Relaxed structures: CaCoNiP2

A uniaxial stress strained CaCoNiP2 along [001]. Positive strain is tensile. The atoms and the rest of the lattice relaxed, so that the only stress is the imposed one.

CaCoNiP2 (I-4m2), spin-polarized, relaxed in PBEsol (GPAW):
{"group": "I-4m2", "cell": {"a": 3.838, "c": 9.355}, "sites": [["Ca", "2a", 0, 0, 0], ["Co", "2c", 0, 0.5, 0.25], ["Ni", "2d", 0, 0.5, 0.75], ["P", "4e", 0, 0, 0.3742]]}

CaCoNiP2 (I-4m2), +1.2% uniaxial strain along [001], spin-polarized, relaxed in PBEsol (GPAW):
{"group": "I-4m2", "cell": {"a": 3.826, "c": 9.468}, "sites": [["Ca", "2a", 0, 0, 0], ["Co", "2c", 0, 0.5, 0.25], ["Ni", "2d", 0, 0.5, 0.75], ["P", "4e", 0, 0, 0.374]]}

CaCoNiP2 (I-4m2), +2.4% uniaxial strain along [001], spin-polarized, relaxed in PBEsol (GPAW):
{"group": "I-4m2", "cell": {"a": 3.816, "c": 9.58}, "sites": [["Ca", "2a", 0, 0, 0], ["Co", "2c", 0, 0.5, 0.25], ["Ni", "2d", 0, 0.5, 0.75], ["P", "4e", 0, 0, 0.3736]]}

CaCoNiP2 (I-4m2), +3.6% uniaxial strain along [001], spin-polarized, relaxed in PBEsol (GPAW):
{"group": "I-4m2", "cell": {"a": 3.806, "c": 9.692}, "sites": [["Ca", "2a", 0, 0, 0], ["Co", "2c", 0, 0.5, 0.25], ["Ni", "2d", 0, 0.5, 0.75], ["P", "4e", 0, 0, 0.373]]}

CaCoNiP2 (I-4m2), +3.6% uniaxial strain along [001], other dimensions held, spin-polarized, relaxed in PBEsol (GPAW):
{"group": "I-4m2", "cell": {"a": 3.838, "c": 9.692}, "sites": [["Ca", "2a", 0, 0, 0], ["Co", "2c", 0, 0.5, 0.25], ["Ni", "2d", 0, 0.5, 0.75], ["P", "4e", 0, 0, 0.3717]]}
